Relaxed structures: YSc4GaN6

The amount of Zr in YSc4GaN6 was varied, by putting it in place of one Sc atom (site 1 of 2) in cells of 24 and 12 atoms. In each cell the atoms and the lattice relaxed.

Zr substituting for Sc (site 1 of 2) in YSc4GaN6 (P2/m), 12.5% Zr, relaxed in PBEsol (VASP):
24
Lattice="0 6.3702 0 -5.5373 3.1851 -0.0566 0.0801 3.1851 7.8682" pbc="T T T"
Ga -2.652 1.573 0.079
Ga -2.652 4.797 0.079
N -3.567 3.185 1.252
N -3.576 6.37 1.261
N -0.918 1.596 1.385
N -0.918 4.774 1.385
Sc -1.815 3.185 2.624
Sc -4.577 4.769 2.586
Sc -1.808 6.37 2.626
Sc -4.577 7.972 2.586
N 0.04 3.185 3.922
N -2.745 4.782 3.907
N 0.027 6.37 3.91
N -2.745 7.958 3.907
Sc -0.905 4.779 5.213
Zr -3.66 6.37 5.188
Sc -0.905 7.962 5.213
Sc -3.661 9.555 5.185
N -4.614 7.952 6.348
N -4.614 11.159 6.348
N -1.887 6.37 6.551
N -1.902 9.555 6.588
Y -5.435 6.37 7.805
Y -5.421 9.555 7.792

Zr substituting for Sc (site 1 of 2) in YSc4GaN6 (P2/m), 25% Zr, relaxed in PBEsol (VASP):
12
Lattice="0 3.1904 0 5.5437 0 0.0508 -0.0717 0 -7.8854" pbc="T T T"
Ga 2.826 1.595 -7.715
N 1.899 0 -6.581
N 4.546 1.595 -6.448
Sc 3.66 0 -5.196
Sc 0.882 1.595 -5.249
N -0.035 0 -3.961
N 2.722 1.595 -3.919
Zr 1.796 0 -2.643
Sc 4.557 1.595 -2.612
N 0.851 1.595 -1.464
N 3.563 0 -1.253
Y 0.021 0 -0.016
